Relaxed structures: WMo3SeTe7

The amount of Bi in WMo3SeTe7 was varied, by putting it in place of one Mo atom (site 3 of 3) in cells of 48 and 24 atoms. In each cell the atoms and the lattice relaxed.

WMo3SeTe7 (P3m1), relaxed in rVV10:
{"group": "P3m1", "cell": {"a": 3.567, "c": 28.192}, "sites": [["Mo", "1a", 0, 0, 0.3773], ["Mo", "1c", "2/3", "1/3", 0.1238], ["Mo", "1c", "2/3", "1/3", 0.6317], ["Se", "1a", 0, 0, 0.6885], ["Te", "1a", 0, 0, 0.0587], ["Te", "1a", 0, 0, 0.1889], ["Te", "1a", 0, 0, 0.566], ["Te", "1c", "2/3", "1/3", 0.3122], ["Te", "1c", "2/3", "1/3", 0.4424], ["Te", "1c", "2/3", "1/3", 0.8048], ["Te", "1c", "2/3", "1/3", 0.9355], ["W", "1a", 0, 0, 0.8701]]}

Bi substituting for Mo (site 3 of 3) in WMo3SeTe7 (P3m1), 16.7% Bi, relaxed in rVV10:
24
Lattice="3.5985 0 0 -1.7992 3.1164 0 0 0 57.449" pbc="T T T"
Te 0 0 1.364
Mo 1.799 1.039 3.188
Te 0 0 5.013
Te 1.799 1.039 8.469
Mo 0 0 10.293
Te 1.799 1.039 12.119
Te 0 0 15.699
Bi 1.799 1.039 18.518
Se 0 0 20.441
Te 1.799 1.039 23.655
W 0 0 25.486
Te 1.799 1.039 27.316
Te 0 0 30.778
Mo 1.799 1.039 32.603
Te 0 0 34.426
Te 1.799 1.039 37.888
Mo 0 0 39.714
Te 1.799 1.039 41.537
Te 0 0 45.01
Mo 1.799 1.039 46.848
Se 0 0 48.442
Te 1.799 1.039 51.698
W 0 0 53.527
Te 1.799 1.039 55.357
